Relaxed structures: CdSnMg2O4

In CdSnMg2O4, every Sn atom was replaced by Cu, Ge or Pb. Each began in the structure of CdSnMg2O4, and the atoms and the lattice relaxed within its symmetry.

CdSnMg2O4 (Pmm2), unstable to distortion according to a learned potential, relaxed in r2SCAN+rVV10 (VASP):
{"group": "Pmm2", "cell": {"a": 5.587, "b": 5.632, "c": 4.038}, "sites": [["Cd", "1d", 0.5, 0.5, 0.2269], ["Mg", "1a", 0, 0, 0.0928], ["Mg", "1c", 0.5, 0, 0.9258], ["O", "4i", 0.245, 0.2423, 0.9962], ["Sn", "1b", 0, 0.5, 0.7698]]}

CdSnMg2O4 (Pmm2), unstable to distortion according to a learned potential, relaxed in vdW-DF-cx (SIESTA) (doubtful: it relaxed to a cell whose proportions differ from the given one's by over 8%):
{"group": "Pmm2", "cell": {"a": 5.695, "b": 5.717, "c": 3.74}, "sites": [["Cd", "1d", 0.5, 0.5, 0.2315], ["Mg", "1a", 0, 0, 0.1284], ["Mg", "1c", 0.5, 0, 0.8967], ["O", "4i", 0.2466, 0.2409, 0.0002], ["Sn", "1b", 0, 0.5, 0.7424]]}

CdCuMg2O4 (Pmm2), spin-polarized, unstable to distortion according to a learned potential, relaxed in rev-vdW-DF2 (VASP):
{"group": "Pmm2", "cell": {"a": 5.499, "b": 5.517, "c": 3.202}, "sites": [["Cd", "1d", 0.5, 0.5, 0.6059], ["Cu", "1c", 0.5, 0, 0.0889], ["Mg", "1a", 0, 0, 0.8941], ["Mg", "1b", 0, 0.5, 0.1616], ["O", "4i", 0.2496, 0.2485, 0.0624]]}

CdCuMg2O4 (Pmm2), spin-polarized, unstable to distortion according to a learned potential, relaxed in vdW-DF-cx (SIESTA) (doubtful):
{"group": "Pmm2", "cell": {"a": 5.453, "b": 5.471, "c": 2.967}, "sites": [["Cd", "1d", 0.5, 0.5, 0.6283], ["Cu", "1c", 0.5, 0, 0.11], ["Mg", "1a", 0, 0, 0.6773], ["Mg", "1b", 0, 0.5, 0.253], ["O", "4i", 0.2394, 0.2411, 0.0829]]}

CdGeMg2O4 (Pmm2), unstable to distortion according to a learned potential, relaxed in rev-vdW-DF2 (VASP):
{"group": "Pmm2", "cell": {"a": 5.528, "b": 5.554, "c": 3.682}, "sites": [["Cd", "1d", 0.5, 0.5, 0.7195], ["Ge", "1c", 0.5, 0, 0.2231], ["Mg", "1a", 0, 0, 0.8898], ["Mg", "1b", 0, 0.5, 0.1046], ["O", "4i", 0.2493, 0.2428, 0.0158]]}

CdGeMg2O4 (Pmm2), unstable to distortion according to a learned potential, relaxed in vdW-DF-cx (SIESTA) (doubtful: it relaxed to a cell whose proportions differ from the given one's by over 8%):
{"group": "Pmm2", "cell": {"a": 5.538, "b": 5.571, "c": 3.31}, "sites": [["Cd", "1d", 0.5, 0.5, 0.6532], ["Ge", "1c", 0.5, 0, 0.2515], ["Mg", "1a", 0, 0, 0.835], ["Mg", "1b", 0, 0.5, 0.155], ["O", "4i", 0.2491, 0.2475, 0.0263]]}

CdPbMg2O4 (Pmm2), unstable to distortion according to a learned potential, relaxed in rev-vdW-DF2 (VASP):
{"group": "Pmm2", "cell": {"a": 5.786, "b": 5.85, "c": 3.916}, "sites": [["Cd", "1d", 0.5, 0.5, 0.1679], ["Mg", "1a", 0, 0, 0.0854], ["Mg", "1c", 0.5, 0, 0.9604], ["O", "4i", 0.2467, 0.234, 0.0158], ["Pb", "1b", 0, 0.5, 0.7232]]}

CdPbMg2O4 (Pmm2), unstable to distortion according to a learned potential, relaxed in vdW-DF-cx (SIESTA):
{"group": "Pmm2", "cell": {"a": 5.807, "b": 5.848, "c": 3.645}, "sites": [["Cd", "1d", 0.5, 0.5, 0.1856], ["Mg", "1a", 0, 0, 0.1165], ["Mg", "1c", 0.5, 0, 0.9287], ["O", "4i", 0.2476, 0.2357, 0.0199], ["Pb", "1b", 0, 0.5, 0.6896]]}

CdGeMg2O4 (Pmm2), held on the lattice of CdSnMg2O4, relaxed in r2SCAN+rVV10 (VASP):
{"group": "Pmm2", "cell": {"a": 5.587, "b": 5.632, "c": 4.038}, "sites": [["Cd", "1d", 0.5, 0.5, 0.2221], ["Ge", "1b", 0, 0.5, 0.805], ["Mg", "1a", 0, 0, 0.0798], ["Mg", "1c", 0.5, 0, 0.9257], ["O", "4i", 0.2402, 0.2484, 0.9918]]}

CdGeMg2O4 (Pmm2), held on the lattice of CdSnMg2O4, relaxed in rev-vdW-DF2 (VASP):
{"group": "Pmm2", "cell": {"a": 5.662, "b": 5.693, "c": 4.134}, "sites": [["Cd", "1d", 0.5, 0.5, 0.2019], ["Ge", "1b", 0, 0.5, 0.8061], ["Mg", "1a", 0, 0, 0.0792], ["Mg", "1c", 0.5, 0, 0.9317], ["O", "4i", 0.2402, 0.2464, 0.9953]]}

CdGeMg2O4 (Pmm2), held on the lattice of CdSnMg2O4, relaxed in vdW-DF-cx (SIESTA) (doubtful: it relaxed to a cell whose proportions differ from the given one's by over 8%):
{"group": "Pmm2", "cell": {"a": 5.696, "b": 5.717, "c": 3.742}, "sites": [["Cd", "1d", 0.5, 0.5, 0.2284], ["Ge", "1b", 0, 0.5, 0.7813], ["Mg", "1a", 0, 0, 0.121], ["Mg", "1c", 0.5, 0, 0.8975], ["O", "4i", 0.2423, 0.2462, 0.993]]}
